Relaxed structures: In3GaN4

In In3GaN4, one In atom in 12 was replaced by Zn, Hf or Pb. All runs used one cell of 32 atoms, in which the atoms and the lattice relaxed.

In3GaN4 (P-43m), relaxed in PBEsol (Quantum ESPRESSO):
{"group": "P-43m", "cell": {"a": 4.857}, "sites": [["Ga", "1b", 0.5, 0.5, 0.5], ["In", "3d", 0, 0, 0.5], ["N", "4e", 0.2651, 0.2651, 0.7349]]}

Zn substituting for In in In3GaN4 (P-43m), 1 in 12, relaxed in PBEsol (Quantum ESPRESSO):
{"group": "I-42m", "cell": {"a": 9.673, "c": 9.633}, "sites": [["Ga", "8i", 0.2483, 0.2483, 0.0002], ["In", "2b", 0, 0, 0.5], ["In", "4c", 0, 0.5, 0], ["In", "16j", 0.0005, 0.2471, 0.2461], ["N", "8i", 0.1274, 0.1274, 0.1104], ["N", "8i", 0.133, 0.133, 0.6181], ["N", "16j", 0.1314, 0.3663, 0.3815], ["Zn", "2a", 0, 0, 0]]}

Hf substituting for In in In3GaN4 (P-43m), 1 in 12, relaxed in PBEsol (Quantum ESPRESSO):
{"group": "I-42m", "cell": {"a": 9.721, "c": 9.735}, "sites": [["Ga", "8i", 0.2496, 0.2496, 0.4987], ["Hf", "2a", 0, 0, 0], ["In", "2b", 0, 0, 0.5], ["In", "4c", 0, 0.5, 0], ["In", "16j", 0.0007, 0.2506, 0.7486], ["N", "8i", 0.1269, 0.1269, 0.1129], ["N", "8i", 0.1334, 0.1334, 0.6166], ["N", "16j", 0.1326, 0.367, 0.8821]]}

Pb substituting for In in In3GaN4 (P-43m), 1 in 12, relaxed in PBEsol (Quantum ESPRESSO):
{"group": "I-42m", "cell": {"a": 9.749, "c": 9.766}, "sites": [["Ga", "8i", 0.2483, 0.2483, 0.4983], ["In", "2b", 0, 0, 0.5], ["In", "4c", 0, 0.5, 0], ["In", "16j", 0.0013, 0.2515, 0.7479], ["N", "8i", 0.1324, 0.1324, 0.6169], ["N", "8i", 0.1356, 0.1356, 0.1208], ["N", "16j", 0.1321, 0.3672, 0.8828], ["Pb", "2a", 0, 0, 0]]}
